Relaxed structures: CuRu3

Films of CuRu3 with (111) faces were cut to different thicknesses. Each has the bulk's composition, and bare surfaces. The in-plane lattice was held at the bulk's, and all atoms relaxed.

The (111) surface of CuRu3 (Pm-3m), 4.3 Å film, spin-polarized, relaxed in PBEsol (Quantum ESPRESSO):
8
Lattice="5.2801 0 0 -2.6401 4.5727 0 0 0 15.1568" pbc="T T F"
Cu 2.64 3.048 6.451
Ru 1.336 0.753 6.58
Ru 3.944 0.753 6.58
Ru 0 3.067 6.58
Ru 2.64 1.506 8.577
Ru -1.304 3.82 8.577
Ru 1.304 3.82 8.577
Cu 0 1.524 8.706

The (111) surface of CuRu3 (Pm-3m), 6.5 Å film, spin-polarized, relaxed in PBEsol (Quantum ESPRESSO):
12
Lattice="5.2801 0 0 -2.6401 4.5727 0 0 0 17.3135" pbc="T T F"
Cu 2.64 3.048 6.516
Ru 1.347 0.747 6.554
Ru 3.933 0.747 6.554
Ru 0 3.079 6.554
Cu 0 1.524 8.657
Ru 2.64 1.524 8.657
Ru -1.32 3.811 8.657
Ru 1.32 3.811 8.657
Cu 2.64 0 10.798
Ru 1.347 2.302 10.759
Ru 3.933 2.302 10.759
Ru 2.64 4.542 10.759

The (111) surface of CuRu3 (Pm-3m), 8.6 Å film, spin-polarized, relaxed in PBEsol (Quantum ESPRESSO):
16
Lattice="5.2801 0 0 -2.6401 4.5727 0 0 0 19.4703" pbc="T T F"
Cu 2.64 3.048 6.46
Ru 1.33 0.757 6.554
Ru 3.95 0.757 6.554
Ru 0 3.06 6.554
Ru 2.64 1.528 8.585
Ru -1.323 3.809 8.585
Ru 1.323 3.809 8.585
Cu 0 1.524 8.728
Cu 2.64 0 10.742
Ru 1.323 2.288 10.886
Ru 3.957 2.288 10.886
Ru 2.64 4.569 10.886
Ru 1.31 0.768 12.917
Ru 3.97 0.768 12.917
Ru 0 3.037 12.917
Cu 2.64 3.048 13.01
